Crystal record: Rb2PdO2 (Immm)

The starting structure is a calculated one, made by putting other elements into a structure from the Materials Project or the Crystallography Open Database and relaxing it with the learned potential PET-OMat.

How was it computed?
The geometry is from PBEsol (VASP, 520 eV cutoff) under symmetry constraints. Single-point runs followed with the hybrid HSE06 (VASP). Values from the machine-learned potential MACE-MPA-0 and r2SCAN (VASP) follow a separate relaxation.

Computing times, on virtual CPUs of a shared Intel Xeon server
Method | k-points | One run
PBEsol (VASP) | 8×8×8 | not given
r2SCAN (VASP) | 8×8×8 | not given
LMBJ (VASP) | 8×8×8 | not given
r2SCANh (VASP) | 5×5×5 | not given
HSE06 (VASP) | 5×5×5 | not given
MACE-MPA-0 | n/a | under 1 s on 1 CPU
PBEsol+DMFT (w2dynamics) | 12×12×12 | 11 min on 8 CPUs
One run is the wall time to compute the 5-atom cell from scratch, at fixed geometry with those k-points, plus any analysis of its bands, orbitals and charges, which differs between methods. DMFT's k-points and times are for primitive cells, which can have fewer atoms, and one run covers its bands and all the iterations of its loop.

Where are the atoms?
The crystal is orthorhombic, Immm (No. 71), with a = 3.185 Å, b = 6.136 Å, c = 8.965 Å. Its sites are O 4g (0, 0.212, 0); Rb 4i (0, 0, 0.322); Pd 2b (1/2, 0, 0).

What does the calculation predict?
Band gap (eV): PBEsol gives 1.14, HSE06 gives 3.03, r2SCAN gives 1.49
Formation energy (eV/atom): PBEsol gives −1.044, MACE-MPA-0 gives −1.051, r2SCAN gives −1.154
Volume per atom (Å³): PBEsol gives 17.52, MACE-MPA-0 gives 19.14, r2SCAN gives 17.96
Mean static permittivity: PBEsol gives 9.9
Bulk modulus (GPa): PBEsol gives 59, MACE-MPA-0 gives 44, r2SCAN gives 60
Harmonic-mean electron mass (m_e): PBEsol gives 1.837, r2SCAN gives 2.078
Harmonic-mean hole mass (m_e): PBEsol gives 1.62, r2SCAN gives 1.79
Long-wavelength refractive index: PBEsol gives 2.15

In PBEsol the gap is indirect; the valence edge is mainly Pd d and O p; the conduction edge is mainly Pd d and O p. Dynamical mean-field theory (PBEsol+DMFT in w2dynamics; U = 5.2 eV and J = 0.7 eV on Pd d; a static U of 8 eV on O p) describes the paramagnet at 600 K. Such results depend on U and J, and a gap is typically 0.6 eV off. The paramagnet is an insulator, whose states are 61% Pd d just below the gap and 62% just above. It has a gap of about 2.0 eV and no large unscreened d moment.

What is known of its stability?
At 0 K, PBEsol finds no imaginary vibration at the zone centre, though MACE-MPA-0 finds it unstable, with imaginary vibration in a supercell of 80 atoms (down to 37i cm⁻¹).